Relaxed structures: V6AlSn

In V6AlSn, every Al atom was replaced by Si, Ge, Sb or Pb. Each began in the structure of V6AlSn, and the atoms and the lattice relaxed within its symmetry.

V6AlSn (Pm-3), spin-polarized, relaxed in LDA (VASP) (doubtful):
{"group": "Pm-3", "cell": {"a": 4.791}, "sites": [["Al", "1a", 0, 0, 0], ["Sn", "1b", 0.5, 0.5, 0.5], ["V", "6f", 0, 0.5, 0.2329]]}

V6AlSn (Pm-3), spin-polarized, relaxed in MS-PBEl (VASP):
{"group": "Pm-3", "cell": {"a": 4.873}, "sites": [["Al", "1a", 0, 0, 0], ["Sn", "1b", 0.5, 0.5, 0.5], ["V", "6f", 0, 0.5, 0.2416]]}

V6SnSi (Pm-3), relaxed in r2SCAN (our DFT code):
{"group": "Pm-3", "cell": {"a": 4.81}, "sites": [["Si", "1a", 0, 0, 0], ["Sn", "1b", 0.5, 0.5, 0.5], ["V", "6f", 0, 0.5, 0.2341]]}

V6SnSi (Pm-3), relaxed in PBEsol (our DFT code):
{"group": "Pm-3", "cell": {"a": 4.779}, "sites": [["Si", "1a", 0, 0, 0], ["Sn", "1b", 0.5, 0.5, 0.5], ["V", "6f", 0, 0.5, 0.2335]]}

V6SnSi (Pm-3), relaxed in MS-PBEl (VASP):
{"group": "Pm-3", "cell": {"a": 4.82}, "sites": [["Si", "1a", 0, 0, 0], ["Sn", "1b", 0.5, 0.5, 0.5], ["V", "6f", 0, 0.5, 0.2391]]}

V6SnSi (Pm-3), relaxed in HSE06 (our DFT code):
{"group": "Pm-3", "cell": {"a": 4.789}, "sites": [["Si", "1a", 0, 0, 0], ["Sn", "1b", 0.5, 0.5, 0.5], ["V", "6f", 0, 0.5, 0.2338]]}

V6SnSi (Pm-3), relaxed in HISS (our DFT code):
{"group": "Pm-3", "cell": {"a": 4.772}, "sites": [["Si", "1a", 0, 0, 0], ["Sn", "1b", 0.5, 0.5, 0.5], ["V", "6f", 0, 0.5, 0.234]]}

V6SnGe (Pm-3), relaxed in r2SCAN (our DFT code):
{"group": "Pm-3", "cell": {"a": 4.838}, "sites": [["Ge", "1a", 0, 0, 0], ["Sn", "1b", 0.5, 0.5, 0.5], ["V", "6f", 0, 0.5, 0.2379]]}

V6SnGe (Pm-3), relaxed in MS-PBEl (VASP):
{"group": "Pm-3", "cell": {"a": 4.846}, "sites": [["Ge", "1a", 0, 0, 0], ["Sn", "1b", 0.5, 0.5, 0.5], ["V", "6f", 0, 0.5, 0.242]]}

V6SnGe (Pm-3), relaxed in HSE06 (our DFT code):
{"group": "Pm-3", "cell": {"a": 4.819}, "sites": [["Ge", "1a", 0, 0, 0], ["Sn", "1b", 0.5, 0.5, 0.5], ["V", "6f", 0, 0.5, 0.2434]]}

V6SnGe (Pm-3), relaxed in HISS (our DFT code):
{"group": "Pm-3", "cell": {"a": 4.8}, "sites": [["Ge", "1a", 0, 0, 0], ["Sn", "1b", 0.5, 0.5, 0.5], ["V", "6f", 0, 0.5, 0.2438]]}

V6SnSb (Pm-3), relaxed in r2SCAN (our DFT code):
{"group": "Pm-3", "cell": {"a": 4.92}, "sites": [["Sb", "1a", 0, 0, 0], ["Sn", "1b", 0.5, 0.5, 0.5], ["V", "6f", 0, 0.5, 0.2467]]}

V6SnSb (Pm-3), relaxed in PBEsol (our DFT code):
{"group": "Pm-3", "cell": {"a": 4.886}, "sites": [["Sb", "1a", 0, 0, 0], ["Sn", "1b", 0.5, 0.5, 0.5], ["V", "6f", 0, 0.5, 0.2446]]}

V6SnSb (Pm-3), relaxed in MS-PBEl (VASP):
{"group": "Pm-3", "cell": {"a": 4.931}, "sites": [["Sb", "1a", 0, 0, 0], ["Sn", "1b", 0.5, 0.5, 0.5], ["V", "6f", 0, 0.5, 0.2487]]}

V6SnSb (Pm-3), relaxed in HSE06 (our DFT code):
{"group": "Pm-3", "cell": {"a": 4.893}, "sites": [["Sb", "1a", 0, 0, 0], ["Sn", "1b", 0.5, 0.5, 0.5], ["V", "6f", 0, 0.5, 0.2475]]}

V6SnSb (Pm-3), relaxed in HISS (our DFT code):
{"group": "Pm-3", "cell": {"a": 4.873}, "sites": [["Sb", "1a", 0, 0, 0], ["Sn", "1b", 0.5, 0.5, 0.5], ["V", "6f", 0, 0.5, 0.2488]]}

V6SnPb (Pm-3), relaxed in PBEsol (our DFT code):
{"group": "Pm-3", "cell": {"a": 4.929}, "sites": [["Pb", "1a", 0, 0, 0], ["Sn", "1b", 0.5, 0.5, 0.5], ["V", "6f", 0, 0.5, 0.2572]]}

V6SnPb (Pm-3), relaxed in LDA (VASP):
{"group": "Pm-3", "cell": {"a": 4.892}, "sites": [["Pb", "1a", 0, 0, 0], ["Sn", "1b", 0.5, 0.5, 0.5], ["V", "6f", 0, 0.5, 0.2584]]}

V6SnPb (Pm-3), relaxed in MS-PBEl (VASP):
{"group": "Pm-3", "cell": {"a": 4.972}, "sites": [["Pb", "1a", 0, 0, 0], ["Sn", "1b", 0.5, 0.5, 0.5], ["V", "6f", 0, 0.5, 0.252]]}

V6SnPb (Pm-3), relaxed in HSE06 (our DFT code):
{"group": "Pm-3", "cell": {"a": 4.937}, "sites": [["Pb", "1a", 0, 0, 0], ["Sn", "1b", 0.5, 0.5, 0.5], ["V", "6f", 0, 0.5, 0.2523]]}

V6SnPb (Pm-3), relaxed in HISS (our DFT code):
{"group": "Pm-3", "cell": {"a": 4.917}, "sites": [["Pb", "1a", 0, 0, 0], ["Sn", "1b", 0.5, 0.5, 0.5], ["V", "6f", 0, 0.5, 0.2521]]}

V6SnPb (Pm-3), held on the lattice of V6AlSn, relaxed in r2SCAN (our DFT code):
{"group": "Pm-3", "cell": {"a": 4.861}, "sites": [["Pb", "1a", 0, 0, 0], ["Sn", "1b", 0.5, 0.5, 0.5], ["V", "6f", 0, 0.5, 0.2537]]}

V6SnPb (Pm-3), held on the lattice of V6AlSn, relaxed in PBEsol (our DFT code):
{"group": "Pm-3", "cell": {"a": 4.828}, "sites": [["Pb", "1a", 0, 0, 0], ["Sn", "1b", 0.5, 0.5, 0.5], ["V", "6f", 0, 0.5, 0.2558]]}

V6SnPb (Pm-3), held on the lattice of V6AlSn, relaxed in MS-PBEl (VASP):
{"group": "Pm-3", "cell": {"a": 4.873}, "sites": [["Pb", "1a", 0, 0, 0], ["Sn", "1b", 0.5, 0.5, 0.5], ["V", "6f", 0, 0.5, 0.2531]]}

V6SnPb (Pm-3), held on the lattice of V6AlSn, relaxed in HSE06 (our DFT code):
{"group": "Pm-3", "cell": {"a": 4.832}, "sites": [["Pb", "1a", 0, 0, 0], ["Sn", "1b", 0.5, 0.5, 0.5], ["V", "6f", 0, 0.5, 0.2521]]}

V6SnPb (Pm-3), held on the lattice of V6AlSn, relaxed in HISS (our DFT code):
{"group": "Pm-3", "cell": {"a": 4.809}, "sites": [["Pb", "1a", 0, 0, 0], ["Sn", "1b", 0.5, 0.5, 0.5], ["V", "6f", 0, 0.5, 0.2519]]}
